Magnetic moments of Y3Mn6NiC2 (P63/mmc)

The starting structure is that of Y3Ni7B2 (P63/mmc), with the Ni on one of its sites replaced by Mn, and B replaced by C.

Method
VASP relaxed the atoms and the lattice in PBE, with PBE PAW potentials (C, Mn_pv, Ni_pv, Y_sv), a 520 eV cutoff, Gaussian smearing of 0.1 eV and 6×6×2 k-points along the computed cell's own vectors. The spins are collinear and spin–orbit coupling is left out, so no moment has an orbital part. An atom's moment is the part within a sphere round it, so the atoms' moments needn't add up to the cell's. In a test, such moments on V to Ni lay typically 0.2 to 0.4 μB from measured ordered moments. In a test, a search of spin orders like the one below ended with antiparallel spins for three in four known antiferromagnets, and with parallel ones for seven in eight ferromagnets.

Computing times, on virtual CPUs of a shared Intel Xeon server
Method | k-points | Work | Runs | Total CPU time
PBE (VASP) | 6×6×2 | 1 cell of 24 atoms, relaxed | 4 | 7.3 h
A total includes any relaxation, mostly from another method's geometry, and further runs for band edges, spin states, other properties or references, whose cells and meshes can differ.

The PBE formation energy is against the pure elements, each relaxed by the same method, and has no fitted corrections. In a test on known compounds, such values lay typically 0.05 eV per atom from measured enthalpies, and over 0.18 in one case of ten. It doesn't show whether the crystal is stable against other compounds.

Structure
The crystal is hexagonal, P63/mmc (No. 194), with a = 5.227 Å, c = 14.227 Å. These and the sites are of the conventional cell, and the computed one has 24 atoms.

Element | Site | Position | Spin moment in PBE (μB)
C | 2c | 1/3, 2/3, 1/4 | −0.11
C | 2b | 0, 0, 1/4 | −0.13
Mn | 12k | 0.1651, 0.3301, 0.1535 | 2.13
Ni | 2a | 0, 0, 0 | 0.38
Y | 4f | 2/3, 1/3, 0.0323 | −0.22
Y | 2d | 2/3, 1/3, 1/4 | −0.06

Results
Net spin moment of the 24-atom cell: PBE gives 25.21 μB
Formation energy: PBE gives −0.094 eV/atom
Volume: PBE gives 14.03 Å³ per atom

In PBE the state given has parallel spins, and no gap or one of under 0.1 eV. Its spins started with sizes of 4 μB on Mn and 1.5 μB on Ni. The crystal was first relaxed from a start with parallel spins, and two other patterns of signs were then tried at that geometry. The first state is the one given. The nearest other had antiparallel spins that cancel, and lay 48 meV per atom of Mn or Ni above it. An order that wasn't tried may lie lower. The relaxation kept the symmetry of the atoms and their starting spins. Any distortions of under 0.02 Å were then averaged out.